Relaxed structures from a DFT study of Mg on Ge's site in GeSe2 (I-42d)

They can include metastable forms and reference structures, such as a clean host or a free molecule. Learned potentials proposed many of the starting structures, and made any amorphous part.

A periodic cell (Ge15MgSe32, charge -2), relaxed in r2SCAN+rVV10:
48
Lattice="-11.5864 0 0 0 -11.5864 0 -5.7932 -5.7932 9.6418" pbc="T T T"
Mg -11.577 -11.573 0.003
Ge -5.785 -11.588 0.01
Ge -5.794 -5.799 0.001
Se -9.999 -9.981 1.194
Se -7.245 -7.26 1.183
Se -1.398 -7.231 1.247
Se -10.213 -4.356 1.242
Se -4.346 -4.331 1.179
Se -1.595 -1.564 1.179
Se -7.222 -1.451 1.228
Se -4.358 -10.158 1.259
Ge -11.443 -8.681 2.375
Ge -5.8 -8.684 2.422
Ge -11.752 -2.886 2.358
Ge -5.791 -2.912 2.42
Se -10.188 -13.056 3.494
Se -12.982 -10.117 3.526
Se -4.315 -7.255 3.588
Se -7.268 -4.342 3.592
Se -4.38 -13.106 3.708
Se -7.219 -10.075 3.709
Se -10.153 -7.2 3.731
Se -13.027 -4.381 3.712
Ge -8.76 -2.879 4.747
Ge -14.408 -8.698 4.761
Ge -8.679 -8.621 4.895
Ge -14.5 -2.97 4.89
Se -7.3 -12.998 5.918
Se -4.29 -10.156 5.932
Se -12.979 -7.222 5.913
Se -10.186 -4.348 5.912
Se -13.041 -13.06 6.042
Se -10.142 -10.114 6.049
Se -7.253 -7.197 6.128
Se -4.325 -4.401 6.135
Ge -14.482 -11.583 7.204
Ge -8.704 -11.599 7.205
Ge -14.47 -5.94 7.268
Ge -8.683 -5.628 7.252
Se -13.008 -15.996 8.394
Se -7.358 -15.789 8.428
Se -15.938 -13.018 8.396
Se -13.049 -10.153 8.449
Se -7.238 -10.175 8.396
Se -10.136 -7.163 8.388
Se -10.116 -13.036 8.465
Se -15.771 -7.367 8.47
Ge -5.798 -11.596 9.637

A periodic cell (Ge15MgSe32), relaxed in r2SCAN+rVV10 with forces of up to 0.23 eV/Å left:
48
Lattice="-11.5864 0 0 0 -11.5864 0 -5.7932 -5.7932 9.6418" pbc="T T T"
Ge -5.766 -11.588 0.092
Ge -11.604 -5.795 0.089
Ge -5.795 -5.809 0.149
Se -0.922 -0.788 0.991
Se -10.698 -10.753 1.057
Se -10.171 -4.277 1.224
Se -4.347 -10.156 1.332
Se -7.226 -7.283 1.332
Se -1.465 -7.293 1.256
Se -4.363 -4.346 1.342
Se -7.22 -1.434 1.292
Ge -11.526 -2.624 2.306
Ge -11.698 -8.918 2.356
Ge -5.798 -8.748 2.545
Ge -5.8 -2.86 2.525
Se -10.062 -7.529 3.357
Se -13.098 -4.035 3.382
Se -10.044 -12.923 3.627
Se -4.412 -12.932 3.725
Se -7.197 -10.251 3.749
Se -13.101 -10.24 3.703
Se -4.35 -7.308 3.745
Se -7.234 -4.303 3.728
Ge -14.463 -14.329 4.836
Ge -8.716 -8.819 4.836
Ge -8.793 -14.487 4.857
Ge -14.413 -8.705 4.925
Se -12.764 -7.212 5.746
Se -10.39 -4.397 5.737
Se -7.464 -7.116 5.982
Se -4.083 -4.488 5.976
Se -7.374 -13.023 6.08
Se -4.27 -10.186 6.123
Se -10.197 -10.123 6.134
Se -12.981 -13.056 6.152
Ge -14.128 -5.904 7.161
Ge -8.974 -5.666 7.165
Ge -8.758 -11.579 7.336
Ge -14.442 -11.609 7.355
Mg -5.704 -5.66 8.06
Se -7.661 -15.777 8.332
Se -15.498 -7.353 8.287
Se -12.935 -15.925 8.486
Se -15.932 -13.04 8.542
Se -7.249 -10.15 8.51
Se -10.154 -7.236 8.505
Se -10.152 -13.032 8.566
Se -13.029 -10.168 8.582

A periodic cell (Ge15MgSe32, charge -1, net moment 1 μB), relaxed in r2SCAN+rVV10:
48
Lattice="-11.5864 0 0 0 -11.5864 0 -5.7932 -5.7932 9.6418" pbc="T T T"
Mg -11.598 -11.555 0.097
Se -10.004 -9.964 1.231
Se -7.237 -7.271 1.159
Se -1.413 -7.254 1.232
Se -10.197 -4.368 1.228
Se -4.357 -4.341 1.161
Se -1.596 -1.672 1.163
Se -7.226 -1.442 1.219
Se -4.365 -10.172 1.26
Ge -11.458 -8.668 2.413
Ge -5.787 -8.661 2.421
Ge -11.726 -2.955 2.405
Ge -5.797 -2.912 2.401
Se -10.209 -13.058 3.5
Se -12.979 -10.131 3.549
Se -4.323 -13.108 3.642
Se -4.295 -7.241 3.586
Se -7.256 -4.331 3.605
Se -7.206 -10.054 3.706
Se -10.175 -7.158 3.742
Se -13.034 -4.439 3.734
Ge -14.437 -8.718 4.772
Ge -8.754 -2.869 4.753
Ge -8.677 -8.586 4.876
Ge -14.507 -2.996 4.887
Se -7.288 -12.982 5.902
Se -4.32 -10.18 5.933
Se -10.183 -4.333 5.931
Se -13.051 -13.084 6.035
Se -10.124 -10.099 6.019
Se -13.021 -7.26 5.97
Se -7.249 -7.178 6.13
Se -4.364 -4.408 6.123
Ge -14.494 -11.603 7.194
Ge -8.693 -11.573 7.19
Ge -14.514 -5.934 7.287
Ge -8.69 -5.63 7.259
Se -13.035 -15.993 8.389
Se -7.333 -15.783 8.435
Se -15.942 -13.036 8.401
Se -10.103 -13.022 8.436
Se -13.061 -10.164 8.423
Se -7.211 -10.16 8.389
Se -10.126 -7.168 8.398
Se -15.852 -7.365 8.476
Ge -11.595 -11.595 9.617
Ge -5.799 -11.61 9.635
Ge -11.591 -5.79 9.637

A periodic cell (Ge31MgSe64, charge -2), relaxed in r2SCAN+rVV10:
96
Lattice="0 -11.5864 -9.6418 -11.5864 0 -9.6418 11.5864 0 -9.6418" pbc="T T T"
Se -1.409 -10.1 -25.376
Ge -2.851 -8.707 -24.143
Se -4.313 -10.117 -22.907
Se 1.479 -10.121 -22.91
Se -1.454 -7.237 -22.912
Ge 2.899 -11.576 -21.704
Se -7.198 -10.182 -20.56
Se -1.448 -10.148 -20.494
Se 4.322 -10.144 -20.465
Se -4.359 -7.226 -20.507
Se 1.441 -7.213 -20.508
Se -1.462 -4.352 -20.49
Ge -5.799 -11.574 -19.287
Ge 0.002 -11.582 -19.286
Ge 0.002 -5.78 -19.283
Se -4.366 -10.131 -18.065
Se 1.435 -10.133 -18.079
Se 7.232 -10.126 -18.083
Se -10.03 -9.981 -18.077
Se -7.248 -7.255 -18.129
Se -1.436 -7.258 -18.106
Se 4.358 -7.228 -18.065
Se -4.344 -4.315 -18.134
Se -1.554 -1.586 -18.078
Se 1.394 -4.381 -18.011
Ge -11.456 -8.668 -16.894
Ge -5.803 -8.663 -16.882
Ge -0.004 -8.683 -16.869
Ge 5.789 -8.696 -16.869
Ge -5.786 -2.908 -16.883
Ge -0.131 -2.903 -16.896
Se -1.456 -10.104 -15.663
Se 4.347 -10.131 -15.658
Se 1.465 -7.267 -15.665
Se 7.236 -7.265 -15.655
Se -4.332 -7.21 -15.729
Se -7.258 -4.361 -15.73
Se 4.347 -4.313 -15.66
Se 1.407 -1.473 -15.732
Se -7.225 -10.077 -15.632
Se -4.363 -1.495 -15.633
Se -10.193 -7.175 -15.521
Se -1.399 -4.396 -15.529
Ge -2.945 -8.677 -14.479
Ge -8.64 -2.895 -14.475
Ge -2.904 -2.942 -14.452
Ge 2.851 -2.869 -14.505
Ge 2.878 -8.728 -14.43
Ge -8.682 -8.629 -14.45
Se -4.398 -10.184 -13.403
Se -7.186 -1.387 -13.402
Se -1.5 -7.219 -13.297
Se 4.317 -7.225 -13.28
Se -10.086 -4.35 -13.29
Se 1.45 -4.336 -13.273
Se 7.269 -4.346 -13.276
Se 4.312 -1.458 -13.271
Se -1.478 -1.449 -13.272
Se 1.481 -10.164 -13.195
Se -7.219 -7.244 -13.195
Se -4.367 -4.324 -13.194
Ge 2.884 -5.78 -12.064
Ge 8.696 -5.797 -12.06
Ge -2.9 -0.001 -12.058
Ge -2.908 -11.452 -12.032
Ge -8.673 -5.774 -12.04
Ge -2.913 -5.798 -12.043
Ge -8.678 -0.12 -12.03
Se -1.594 -10.025 -10.852
Se 1.454 -7.224 -10.855
Se -1.444 -4.36 -10.864
Se 4.349 -4.349 -10.865
Se -9.995 -1.547 -10.853
Se 1.446 -1.429 -10.858
Se 7.197 -1.392 -10.925
Se -4.32 -7.243 -10.797
Se -7.27 -4.33 -10.789
Se -4.324 -1.432 -10.821
Mg 0.002 -11.577 -9.64
Ge -5.792 -5.788 -9.642
Ge 0 -5.792 -9.642
Ge 5.79 -5.787 -9.648
Ge 5.801 0.001 -9.65
Se 1.439 -4.313 -8.466
Se -1.394 -7.187 -8.367
Se -4.357 -4.347 -8.423
Se -7.229 -1.443 -8.431
Se -1.432 -1.44 -8.431
Se 4.366 -1.437 -8.424
Ge -5.787 -2.881 -7.224
Ge 0.005 -2.894 -7.224
Se -1.465 -4.309 -6.022
Se 1.454 -1.47 -6.016
Se -4.346 -1.447 -6.012
Ge -2.874 -2.847 -4.784
Se -1.478 -1.405 -3.555

A periodic cell (Ge31MgSe64), relaxed in r2SCAN+rVV10:
96
Lattice="0 -11.5864 -9.6418 -11.5864 0 -9.6418 11.5864 0 -9.6418" pbc="T T T"
Ge -0.177 -8.862 -26.479
Se -1.632 -10.128 -25.128
Ge 2.855 -8.759 -24.177
Se 1.442 -10.146 -22.876
Se -4.398 -10.106 -22.785
Se -1.473 -7.184 -22.845
Ge 2.906 -11.58 -21.666
Ge -2.845 -5.685 -21.619
Se -7.261 -10.287 -20.524
Se -1.464 -10.154 -20.461
Se 4.327 -10.096 -20.492
Se -4.292 -7.177 -20.483
Se 1.473 -7.176 -20.496
Se -1.345 -4.231 -20.48
Ge -0.006 -11.581 -19.258
Ge 5.81 -11.496 -19.283
Ge 0.097 -5.676 -19.275
Se -7.258 -7.302 -18.192
Se -4.328 -4.305 -18.189
Se -4.388 -10.205 -18.111
Se 1.439 -10.116 -18.076
Se 7.211 -10.023 -18.052
Se 4.33 -7.192 -18.1
Se -1.365 -7.131 -18.099
Se 1.532 -4.215 -18.066
Se -10.67 -10.773 -17.955
Se -0.879 -0.79 -18.015
Ge -5.86 -8.76 -16.96
Ge 0.009 -8.643 -16.893
Ge 5.797 -2.966 -16.854
Ge 0.164 -2.689 -16.856
Ge 5.75 -8.617 -16.84
Se -7.17 -4.353 -15.866
Se -1.385 -4.169 -15.854
Se -7.379 -10.204 -15.832
Se -10.194 -7.411 -15.839
Se -4.426 -7.251 -15.843
Se -4.218 -1.389 -15.831
Se -1.478 -10.073 -15.748
Se 4.306 -10.091 -15.677
Se 1.427 -7.234 -15.611
Se 7.158 -7.176 -15.575
Se 4.394 -4.407 -15.583
Se 1.617 -1.45 -15.471
Ge -2.985 -8.649 -14.589
Ge -2.851 -2.829 -14.545
Ge 2.851 -8.703 -14.425
Ge 8.584 -8.598 -14.332
Ge 2.986 -2.982 -14.327
Se -7.058 -1.53 -13.569
Se -4.505 -10.126 -13.548
Se -1.546 -7.119 -13.484
Se -10.069 -4.457 -13.467
Se -7.257 -7.3 -13.388
Se -4.338 -4.278 -13.393
Se 1.556 -10.391 -13.322
Se 4.287 -7.309 -13.162
Se 1.453 -4.395 -13.198
Se 7.28 -4.269 -13.178
Se -1.45 -1.434 -13.239
Se 4.387 -1.47 -13.147
Ge -3.048 -11.387 -12.157
Ge -8.659 -5.826 -12.158
Ge -2.959 -5.769 -12.16
Ge -8.49 -0.273 -12.179
Ge 2.833 -5.878 -11.97
Ge -2.914 -0.002 -12.028
Se -4.394 -7.227 -10.956
Se -9.896 -1.645 -11.008
Mg 0.187 -11.263 -10.864
Se -1.833 -9.869 -10.94
Se -7.242 -4.358 -10.95
Se -1.5 -4.41 -10.865
Se -4.333 -1.497 -10.861
Se 1.334 -7.334 -10.83
Se 4.279 -4.402 -10.82
Se 1.446 -1.425 -10.821
Se 7.262 -1.325 -10.848
Ge -5.813 -5.788 -9.711
Ge 5.79 -5.798 -9.65
Ge -0.121 -5.895 -9.633
Ge -5.81 -0.097 -9.649
Se -4.361 -4.383 -8.469
Se 1.345 -4.447 -8.463
Se 4.381 -1.372 -8.452
Se -1.552 -7.367 -8.428
Se -7.242 -1.561 -8.446
Se -1.452 -1.461 -8.439
Ge -0.031 -2.94 -7.254
Ge 5.857 -2.836 -7.328
Se -4.364 -1.478 -6.053
Se 1.48 -1.524 -6.122
Se -1.473 -4.33 -5.987
Ge 2.968 -2.97 -4.966
Ge -2.89 -2.847 -4.801
Se -1.533 -1.275 -3.649

A periodic cell (Ge31MgSe64, charge -1, net moment 1 μB), relaxed in r2SCAN+rVV10:
96
Lattice="0 -11.5864 -9.6418 -11.5864 0 -9.6418 11.5864 0 -9.6418" pbc="T T T"
Mg -0.01 -11.577 -28.843
Se -1.391 -10.103 -25.332
Ge -2.869 -8.713 -24.114
Se -4.33 -10.133 -22.897
Se 1.471 -10.118 -22.887
Se -1.466 -7.244 -22.89
Ge 2.896 -11.576 -21.685
Ge 2.909 -5.773 -21.658
Se -7.229 -10.18 -20.529
Se -1.459 -10.151 -20.474
Se -4.361 -7.227 -20.496
Se 1.444 -7.222 -20.486
Se -1.453 -4.357 -20.488
Se 4.325 -10.153 -20.442
Ge -5.807 -11.568 -19.263
Ge -0.003 -11.583 -19.269
Ge -0.002 -5.79 -19.268
Ge 5.79 -5.789 -19.25
Se -4.364 -10.126 -18.056
Se 1.429 -10.132 -18.061
Se -1.444 -7.252 -18.084
Se -7.256 -7.249 -18.113
Se -4.346 -4.319 -18.119
Se -1.574 -1.633 -18.058
Se 7.234 -10.142 -18.048
Se -10.028 -9.944 -18.046
Se 4.346 -7.233 -18.044
Se 1.396 -4.367 -18.012
Ge -5.81 -8.663 -16.878
Ge -0.016 -8.69 -16.854
Ge 5.788 -8.692 -16.852
Ge -5.788 -2.909 -16.874
Ge -0.125 -2.934 -16.85
Ge 5.786 -2.885 -16.851
Ge -11.475 -8.636 -16.841
Se -4.351 -7.214 -15.702
Se -7.247 -4.36 -15.701
Se 1.377 -1.472 -15.688
Se -7.247 -10.075 -15.632
Se -1.471 -10.111 -15.646
Se 4.338 -10.128 -15.648
Se 1.447 -7.274 -15.64
Se 7.238 -7.264 -15.637
Se 4.333 -4.317 -15.644
Se -4.35 -1.498 -15.627
Se -10.182 -7.157 -15.496
Se -1.417 -4.415 -15.507
Ge -2.951 -8.677 -14.463
Ge -8.643 -2.895 -14.461
Ge 2.856 -2.867 -14.477
Ge 2.873 -8.726 -14.414
Ge -8.685 -8.626 -14.418
Ge -2.908 -2.948 -14.421
Se -4.41 -10.171 -13.365
Se -7.186 -1.397 -13.367
Se -1.501 -7.227 -13.272
Se 4.321 -7.238 -13.259
Se -10.091 -4.34 -13.263
Se 7.253 -4.335 -13.258
Se 4.316 -1.444 -13.264
Se 1.462 -10.18 -13.193
Se -7.22 -7.239 -13.173
Se -4.371 -4.331 -13.168
Se 1.454 -4.334 -13.247
Se -1.48 -1.454 -13.249
Ge 8.683 -5.792 -12.052
Ge -2.914 -11.46 -12.025
Ge -2.914 -5.801 -12.016
Ge 2.892 -5.787 -12.049
Ge -8.683 -0.111 -12.026
Ge -2.906 -0.003 -12.042
Se 1.434 -7.224 -10.852
Se 7.214 -1.391 -10.892
Se -1.592 -10.027 -10.817
Se -4.325 -7.239 -10.769
Se -1.454 -4.353 -10.836
Se -7.269 -4.336 -10.765
Se 4.345 -4.348 -10.848
Se -10.005 -1.542 -10.811
Se -4.34 -1.424 -10.801
Se 1.447 -1.428 -10.837
Ge -0.006 -5.787 -9.624
Ge 5.788 -5.788 -9.637
Ge 5.797 -0.005 -9.619
Se -1.407 -7.203 -8.363
Se -4.358 -4.34 -8.403
Se 1.435 -4.321 -8.443
Se -7.245 -1.425 -8.4
Se -1.435 -1.442 -8.413
Se 4.354 -1.446 -8.41
Ge 0.009 -2.887 -7.207
Se -1.458 -4.303 -5.998
Se -4.352 -1.451 -6
Se 1.46 -1.461 -6
Ge -2.88 -2.85 -4.77
Se -1.472 -1.387 -3.559

A periodic cell (Ge15MgSe32), relaxed in HSE06:
48
Lattice="-11.5864 0 0 0 -11.5864 0 -5.7932 -5.7932 9.6418" pbc="T T T"
Ge -5.765 -11.586 0.084
Ge -11.608 -5.792 0.091
Ge -5.799 -5.805 0.143
Se -0.91 -0.767 1.046
Se -10.71 -10.793 1.1
Se -1.433 -7.338 1.224
Se -10.202 -4.246 1.217
Se -4.351 -10.16 1.329
Se -7.217 -7.284 1.329
Se -4.375 -4.346 1.338
Se -7.213 -1.432 1.283
Ge -11.52 -2.599 2.323
Ge -11.695 -8.947 2.365
Ge -5.789 -8.742 2.537
Ge -5.802 -2.862 2.514
Se -10.064 -7.548 3.351
Se -13.1 -4.015 3.368
Se -10.015 -12.94 3.628
Se -4.432 -12.957 3.741
Se -13.14 -10.223 3.697
Se -4.366 -7.298 3.746
Se -7.218 -4.301 3.729
Se -7.177 -10.222 3.762
Ge -14.481 -14.355 4.837
Ge -8.702 -8.794 4.84
Ge -8.774 -14.503 4.857
Ge -14.434 -8.685 4.924
Se -12.772 -7.221 5.751
Se -10.367 -4.396 5.753
Se -4.079 -4.531 5.949
Se -7.46 -7.095 5.964
Se -7.377 -13.026 6.068
Se -4.268 -10.184 6.108
Se -10.17 -10.095 6.148
Se -13.014 -13.082 6.164
Ge -14.121 -5.906 7.159
Ge -8.968 -5.679 7.169
Ge -14.446 -11.605 7.343
Ge -8.753 -11.581 7.324
Mg -5.701 -5.639 8.101
Se -15.507 -7.327 8.295
Se -7.671 -15.791 8.355
Se -12.916 -15.932 8.463
Se -15.93 -13.007 8.544
Se -7.251 -10.17 8.501
Se -10.186 -7.234 8.475
Se -10.141 -13.016 8.573
Se -13.031 -10.175 8.57

A periodic cell (Ge15MgSe32, charge -1, net moment 1 μB), relaxed in HSE06:
48
Lattice="-11.5864 0 0 0 -11.5864 0 -5.7932 -5.7932 9.6418" pbc="T T T"
Mg -0.046 -11.515 0.066
Se -1.588 -1.779 1.138
Se -4.4 -10.142 1.215
Se -7.226 -7.272 1.158
Se -4.384 -4.367 1.156
Se -10.186 -4.336 1.199
Se -7.217 -1.444 1.213
Se -10.04 -10.008 1.275
Se -1.388 -7.222 1.251
Ge -11.456 -8.651 2.415
Ge -5.805 -8.676 2.418
Ge -5.771 -2.888 2.373
Ge -11.685 -3.013 2.463
Se -10.207 -13.081 3.516
Se -4.168 -13.127 3.514
Se -12.981 -10.083 3.56
Se -4.316 -7.26 3.578
Se -7.206 -4.268 3.63
Se -7.227 -10.038 3.706
Se -10.183 -7.159 3.747
Se -13.007 -4.466 3.77
Ge -8.736 -14.446 4.784
Ge -2.892 -8.726 4.776
Ge -8.691 -8.586 4.869
Ge -14.471 -3.008 4.894
Se -7.293 -12.96 5.919
Se -4.327 -10.215 5.929
Se -10.146 -4.337 5.929
Se -13.059 -13.073 6.035
Se -10.117 -10.09 6.032
Se -13.076 -7.28 5.979
Se -7.283 -7.188 6.128
Se -4.346 -4.389 6.109
Ge -14.504 -11.611 7.2
Ge -8.687 -11.54 7.203
Ge -14.545 -5.942 7.291
Ge -8.685 -5.637 7.277
Se -13.066 -16.007 8.38
Se -7.38 -15.78 8.449
Se -15.937 -13.03 8.427
Se -10.083 -12.996 8.433
Se -13.066 -10.182 8.414
Se -7.172 -10.142 8.38
Se -10.14 -7.16 8.403
Se -15.884 -7.346 8.49
Ge -11.605 -11.609 9.602
Ge -5.791 -11.605 9.64
Ge -11.608 -5.783 9.619

A periodic cell (Ge15MgSe32, charge -2), relaxed in HSE06:
48
Lattice="-11.5864 0 0 0 -11.5864 0 -5.7932 -5.7932 9.6418" pbc="T T T"
Ge -5.791 -11.587 0.004
Se -4.375 -10.155 1.248
Se -10.018 -9.991 1.2
Se -7.216 -7.265 1.184
Se -1.38 -7.241 1.24
Se -10.219 -4.353 1.233
Se -4.369 -4.335 1.184
Se -1.575 -1.573 1.186
Se -7.213 -1.456 1.218
Ge -11.44 -8.678 2.38
Ge -5.794 -8.688 2.431
Ge -11.745 -2.898 2.361
Ge -5.794 -2.904 2.421
Se -10.183 -13.078 3.493
Se -12.985 -10.087 3.532
Se -4.314 -7.265 3.592
Se -7.267 -4.317 3.599
Se -4.381 -13.112 3.706
Se -7.214 -10.063 3.712
Se -10.155 -7.197 3.725
Se -13.02 -4.374 3.718
Ge -14.414 -8.695 4.771
Ge -8.766 -2.883 4.757
Ge -8.687 -8.619 4.877
Ge -14.499 -2.97 4.877
Se -7.316 -13.003 5.921
Se -4.278 -10.162 5.936
Se -12.991 -7.223 5.916
Se -10.173 -4.358 5.92
Se -13.063 -13.061 6.037
Se -10.122 -10.115 6.04
Se -7.284 -7.204 6.122
Se -4.3 -4.398 6.129
Ge -14.484 -11.587 7.207
Ge -8.699 -11.593 7.204
Ge -14.465 -5.938 7.268
Ge -8.686 -5.636 7.26
Se -13.014 -16.001 8.397
Se -7.358 -15.796 8.418
Se -15.935 -13.002 8.41
Se -13.05 -10.168 8.445
Se -7.239 -10.179 8.399
Se -10.131 -7.155 8.404
Se -10.116 -13.015 8.459
Se -15.772 -7.354 8.462
Mg -17.375 -17.368 9.638
Ge -11.588 -11.59 9.638
Ge -5.801 -11.591 9.639

A periodic cell (Ge15MgSe32, charge -1, net moment 1 μB), relaxed in HSE06:
48
Lattice="-11.5864 0 0 0 -11.5864 0 -5.7932 -5.7932 9.6418" pbc="T T T"
Ge -11.573 -5.812 0.011
Mg -0.072 -11.541 0.072
Se -4.386 -10.121 1.203
Se -7.225 -7.264 1.157
Se -4.356 -4.364 1.151
Se -10.164 -4.33 1.2
Se -1.609 -1.805 1.158
Se -7.188 -1.425 1.216
Se -10.058 -10.033 1.277
Se -1.386 -7.216 1.26
Ge -11.46 -8.658 2.419
Ge -5.809 -8.678 2.414
Ge -5.733 -2.87 2.362
Ge -11.674 -3.022 2.468
Se -10.189 -13.076 3.501
Se -4.095 -13.112 3.476
Se -12.985 -10.083 3.572
Se -4.324 -7.269 3.589
Se -7.165 -4.241 3.635
Se -7.23 -10.048 3.697
Se -10.177 -7.155 3.732
Se -12.98 -4.474 3.795
Ge -8.715 -14.43 4.779
Ge -2.895 -8.726 4.79
Ge -8.684 -8.58 4.855
Ge -14.441 -3.005 4.9
Se -7.273 -12.949 5.923
Se -4.332 -10.227 5.932
Se -10.129 -4.329 5.912
Se -13.033 -13.064 6.043
Se -10.104 -10.073 6.04
Se -13.075 -7.275 5.986
Se -7.27 -7.179 6.104
Se -4.338 -4.363 6.113
Ge -14.491 -11.609 7.203
Ge -8.673 -11.529 7.206
Ge -14.55 -5.934 7.294
Ge -8.671 -5.629 7.259
Se -13.063 -15.995 8.366
Se -15.921 -13.026 8.438
Se -10.066 -12.983 8.442
Se -13.064 -10.171 8.424
Se -7.146 -10.141 8.377
Se -10.142 -7.142 8.38
Se -7.377 -15.78 8.451
Se -15.883 -7.351 8.494
Ge -11.595 -17.347 9.605
Ge -11.598 -11.598 9.608

A periodic cell (Ge15MgSe32), relaxed in DD-RSH-CAM:
48
Lattice="-11.5864 0 0 0 -11.5864 0 -5.7932 -5.7932 9.6418" pbc="T T T"
Ge -5.768 -11.586 0.091
Ge -11.604 -5.793 0.083
Ge -5.799 -5.804 0.133
Se -10.717 -10.784 1.112
Se -0.897 -0.787 1.059
Se -1.425 -7.33 1.223
Se -10.206 -4.259 1.221
Se -4.353 -10.158 1.322
Se -7.21 -7.286 1.315
Se -4.382 -4.342 1.327
Se -7.217 -1.434 1.278
Ge -11.514 -2.616 2.342
Ge -11.698 -8.935 2.377
Ge -5.791 -8.743 2.526
Ge -5.803 -2.859 2.503
Se -10.063 -7.548 3.357
Se -13.103 -4.021 3.374
Se -10.011 -12.95 3.639
Se -4.431 -12.966 3.738
Se -13.145 -10.218 3.693
Se -4.365 -7.307 3.732
Se -7.22 -4.29 3.72
Se -7.182 -10.21 3.756
Ge -14.481 -14.354 4.835
Ge -8.703 -8.795 4.844
Ge -8.764 -14.502 4.867
Ge -14.438 -8.687 4.918
Se -10.356 -4.392 5.749
Se -12.789 -7.231 5.759
Se -4.08 -4.522 5.948
Se -7.457 -7.1 5.966
Se -7.371 -13.023 6.078
Se -4.258 -10.184 6.113
Se -10.168 -10.106 6.14
Se -13.026 -13.074 6.159
Ge -14.131 -5.906 7.155
Ge -8.962 -5.68 7.161
Ge -8.752 -11.581 7.324
Ge -14.445 -11.603 7.351
Mg -5.689 -5.615 8.121
Se -15.514 -7.323 8.29
Se -7.676 -15.798 8.353
Se -12.93 -15.947 8.471
Se -15.923 -13.012 8.546
Se -7.254 -10.173 8.505
Se -10.178 -7.216 8.481
Se -10.148 -13.01 8.561
Se -13.023 -10.172 8.562

A periodic cell (Ge15MgSe32, charge -1, net moment 1 μB), relaxed in DD-RSH-CAM:
48
Lattice="-11.5864 0 0 0 -11.5864 0 -5.7932 -5.7932 9.6418" pbc="T T T"
Mg -0.041 -11.514 0.049
Ge -11.583 -5.817 0.001
Se -1.58 -1.79 1.129
Se -4.407 -10.136 1.216
Se -7.228 -7.271 1.156
Se -4.386 -4.371 1.158
Se -10.191 -4.336 1.199
Se -7.212 -1.441 1.216
Se -10.049 -10.017 1.283
Se -1.395 -7.217 1.253
Ge -5.81 -8.674 2.418
Ge -11.463 -8.65 2.412
Ge -5.766 -2.886 2.371
Ge -11.677 -3.016 2.473
Se -10.207 -13.078 3.524
Se -4.158 -13.132 3.509
Se -12.981 -10.082 3.561
Se -4.32 -7.266 3.582
Se -7.198 -4.261 3.636
Se -7.231 -10.039 3.7
Se -10.18 -7.168 3.742
Se -13.004 -4.466 3.771
Ge -8.733 -14.446 4.788
Ge -2.893 -8.728 4.777
Ge -8.688 -8.587 4.87
Ge -14.469 -3.011 4.895
Se -7.298 -12.953 5.92
Se -4.326 -10.216 5.929
Se -10.145 -4.338 5.925
Se -13.06 -13.074 6.036
Se -10.117 -10.087 6.031
Se -13.084 -7.281 5.982
Se -7.288 -7.186 6.129
Se -4.348 -4.388 6.103
Ge -14.502 -11.61 7.197
Ge -8.69 -11.535 7.206
Ge -14.548 -5.939 7.289
Ge -8.682 -5.63 7.277
Se -13.063 -16.014 8.377
Se -15.936 -13.025 8.422
Se -10.08 -12.992 8.436
Se -13.068 -10.185 8.417
Se -7.166 -10.146 8.382
Se -10.143 -7.152 8.394
Se -7.388 -15.782 8.461
Se -15.878 -7.342 8.488
Ge -11.606 -11.609 9.603
Ge -11.606 -5.782 9.62

A periodic cell (Ge15MgSe32, charge -2), relaxed in DD-RSH-CAM:
48
Lattice="-11.5864 0 0 0 -11.5864 0 -5.7932 -5.7932 9.6418" pbc="T T T"
Ge -5.79 -11.587 0.003
Se -4.38 -10.154 1.248
Se -10.024 -9.995 1.205
Se -7.21 -7.264 1.184
Se -1.377 -7.242 1.237
Se -10.222 -4.352 1.232
Se -4.375 -4.335 1.187
Se -1.569 -1.573 1.189
Se -7.21 -1.456 1.216
Ge -11.442 -8.677 2.381
Ge -5.793 -8.688 2.432
Ge -11.742 -2.899 2.363
Ge -5.795 -2.901 2.422
Se -10.182 -13.084 3.498
Se -12.985 -10.083 3.533
Se -4.314 -7.269 3.595
Se -7.266 -4.312 3.599
Se -4.38 -13.116 3.706
Se -7.214 -10.06 3.71
Se -10.156 -7.2 3.724
Se -13.017 -4.372 3.717
Ge -14.413 -8.694 4.772
Ge -8.765 -2.885 4.759
Ge -8.688 -8.619 4.874
Ge -14.496 -2.97 4.874
Se -7.322 -13.003 5.923
Se -4.274 -10.16 5.937
Se -12.995 -7.223 5.918
Se -10.171 -4.359 5.921
Se -13.069 -13.061 6.037
Se -10.118 -10.115 6.037
Se -7.292 -7.204 6.12
Se -4.295 -4.397 6.125
Ge -14.485 -11.586 7.208
Ge -8.699 -11.59 7.204
Ge -14.465 -5.935 7.267
Ge -8.688 -5.639 7.26
Se -13.015 -16.004 8.399
Se -7.357 -15.803 8.415
Se -15.933 -12.999 8.411
Se -13.05 -10.173 8.446
Se -7.239 -10.181 8.4
Se -10.129 -7.154 8.407
Se -10.116 -13.011 8.456
Se -15.774 -7.348 8.458
Mg -5.79 -17.369 9.637
Ge -11.587 -11.591 9.637
Ge -5.8 -11.59 9.639
